Relaxed structures: BiSbSeTe2

One point defect at a time was put into BiSbSeTe2: Sb-on-Se antisite (6-fold site); Te vacancy (site 2 of 4). The perfect cell has 30 atoms. Its lattice was held, and the atoms relaxed.

BiSbSeTe2 (Cm), relaxed in PBE+D3(BJ) (VASP):
{"group": "Cm", "cell": {"a": 7.356, "b": 4.247, "c": 19.771, "beta": 97.12}, "sites": [["Bi", "2a", 0.1998, 0.5, 0.1], ["Bi", "2a", 0.2954, 0, 0.8867], ["Sb", "2a", 0.1975, 0, 0.5931], ["Sb", "2a", 0.3059, 0.5, 0.4161], ["Se", "2a", 0.0012, 0.5, 0.5033], ["Se", "2a", 0.1026, 0.5, 0.809], ["Te", "2a", 0.1094, 0, 0.3278], ["Te", "2a", 0.3935, 0.5, 0.6801], ["Te", "2a", 0.3975, 0, 0.1917], ["Te", "2a", 0.4973, 0.5, 0.9923]]}

BiSbSeTe2 (Cm), relaxed in LDA (CP2K):
{"group": "Cm", "cell": {"a": 7.337, "b": 4.236, "c": 19.596, "beta": 97.17}, "sites": [["Bi", "2a", 0.205, 0.5, 0.1138], ["Bi", "2a", 0.3006, 0, 0.9013], ["Sb", "2a", 0.1938, 0, 0.5832], ["Sb", "2a", 0.302, 0.5, 0.4057], ["Se", "2a", 0.3978, 0, 0.1916], ["Se", "2a", 0.4984, 0, 0.4957], ["Te", "2a", 0.0032, 0, 0.0089], ["Te", "2a", 0.103, 0.5, 0.8098], ["Te", "2a", 0.1059, 0, 0.3184], ["Te", "2a", 0.3903, 0.5, 0.6715]]}

A neutral Sb-on-Se antisite (6-fold site) in BiSbSeTe2 (Cm), 30-atom cell, relaxed in PBE+D3(BJ) (VASP):
30
Lattice="-6.3707 -3.6781 0 6.3707 -3.6781 0 2.1236 1.226 19.6187" pbc="T T T"
Te -2.121 -3.68 0.155
Te 2.118 -3.681 0.158
Te 6.37 -3.675 0.155
Bi -4.248 -2.455 2.229
Bi -0.003 -2.452 2.229
Bi 4.246 -2.452 2.218
Se -0.002 -4.905 3.757
Se 4.243 -4.896 3.762
Se 2.129 -1.234 3.762
Te -2.074 -3.708 6.223
Te 2.071 -3.708 6.224
Te 6.37 -3.621 6.223
Sb -4.248 -2.455 7.947
Sb -0.003 -2.451 7.947
Sb 4.246 -2.453 7.945
Sb 0.001 -4.904 9.737
Se 4.248 -4.903 9.746
Se 2.125 -1.226 9.746
Sb -2.123 -3.67 11.492
Sb 2.129 -3.675 11.49
Sb 0.007 -0.003 11.492
Te 2.074 -6.095 13.245
Te 0.006 -2.512 13.245
Te 4.303 -2.42 13.237
Te -0.001 -4.905 15.838
Te 4.243 -4.901 15.849
Te 2.124 -1.231 15.849
Bi -2.12 -3.682 17.65
Bi 2.115 -3.683 17.656
Bi 6.369 -3.674 17.65

A neutral Sb-on-Se antisite (6-fold site) in BiSbSeTe2 (Cm), 30-atom cell, relaxed in LDA (CP2K):
30
Lattice="-6.3539 -3.6684 0 6.3539 -3.6684 0 2.118 1.2228 19.4427" pbc="T T T"
Te -2.117 -3.671 0.177
Te 2.112 -3.672 0.178
Te 6.352 -3.666 0.177
Bi -4.239 -2.448 2.22
Bi -0.003 -2.447 2.22
Bi 4.234 -2.447 2.211
Se -0.003 -4.893 3.743
Se 4.23 -4.885 3.74
Se 2.121 -1.231 3.74
Te -2.074 -3.695 6.137
Te 2.072 -3.695 6.139
Te 6.353 -3.617 6.137
Sb 2.112 -6.114 7.849
Sb -0.003 -2.45 7.849
Sb 4.24 -2.443 7.849
Sb 0.002 -4.89 9.629
Se 4.237 -4.888 9.641
Se 2.121 -1.223 9.641
Sb -2.114 -3.66 11.372
Sb 2.122 -3.666 11.369
Sb 0.01 -0.001 11.372
Te 2.075 -6.079 13.113
Te 0.009 -2.5 13.113
Te 4.289 -2.415 13.104
Te -0.001 -4.892 15.726
Te 4.231 -4.888 15.738
Te 2.119 -1.228 15.738
Bi -2.116 -3.672 17.516
Bi 2.109 -3.673 17.523
Bi 6.352 -3.665 17.516

A neutral Te vacancy (site 2 of 4) in BiSbSeTe2 (Cm), 30-atom cell, relaxed in PBE+D3(BJ) (VASP):
29
Lattice="-6.3707 -3.6781 0 6.3707 -3.6781 0 2.1236 1.226 19.6187" pbc="T T T"
Te 0.017 -7.345 0.133
Te -2.107 -3.668 0.109
Te 2.142 -3.669 0.133
Bi 2.134 -6.116 2.2
Bi 4.265 -2.45 2.2
Bi 0.016 -2.443 2.203
Se 0.016 -4.894 3.741
Se -2.107 -1.217 3.741
Se 2.145 -1.214 3.732
Te -2.113 -3.672 6.3
Te 2.108 -3.651 6.319
Te 0.016 -0.027 6.319
Sb 2.107 -6.092 8
Sb 4.272 -2.486 8
Sb -0.07 -2.492 8.075
Se -0.006 -4.987 9.774
Se 4.172 -4.868 9.774
Se 2.264 -1.145 9.837
Sb -2.118 -3.675 11.449
Sb 1.933 -3.557 11.559
Sb 0.01 -0.226 11.559
Te 2.077 -6.122 13.13
Te 4.231 -2.497 13.13
Te 0.011 -4.865 15.806
Te -2.084 -1.236 15.806
Te 2.118 -1.229 15.803
Bi -2.115 -3.673 17.61
Bi 2.137 -3.67 17.609
Bi 0.014 0.007 17.609

A neutral Te vacancy (site 2 of 4) in BiSbSeTe2 (Cm), 30-atom cell, relaxed in LDA (CP2K):
29
Lattice="-6.3539 -3.6684 0 6.3539 -3.6684 0 2.118 1.2228 19.4427" pbc="T T T"
Te -2.101 -3.659 0.149
Te 2.137 -3.659 0.167
Te 6.372 -3.657 0.167
Bi 2.129 -6.101 2.204
Bi 0.015 -2.437 2.209
Bi 4.253 -2.443 2.204
Se 0.014 -4.882 3.734
Se -2.102 -1.215 3.734
Se 2.139 -1.21 3.725
Te -2.111 -3.665 6.194
Te 2.098 -3.649 6.219
Te 0.007 -0.027 6.219
Sb 2.096 -6.09 7.889
Sb 4.246 -2.477 7.889
Sb -0.069 -2.486 7.951
Se -0.006 -4.986 9.657
Se 4.151 -4.85 9.657
Se 2.254 -1.144 9.71
Sb -2.124 -3.672 11.311
Sb 1.98 -3.585 11.4
Sb 0.003 -0.161 11.4
Te 2.08 -6.109 12.993
Te 4.221 -2.481 12.993
Te 0.014 -4.863 15.718
Te -2.086 -1.224 15.718
Te 2.122 -1.22 15.714
Bi -2.105 -3.661 17.492
Bi 2.13 -3.659 17.495
Bi 0.015 0.006 17.495
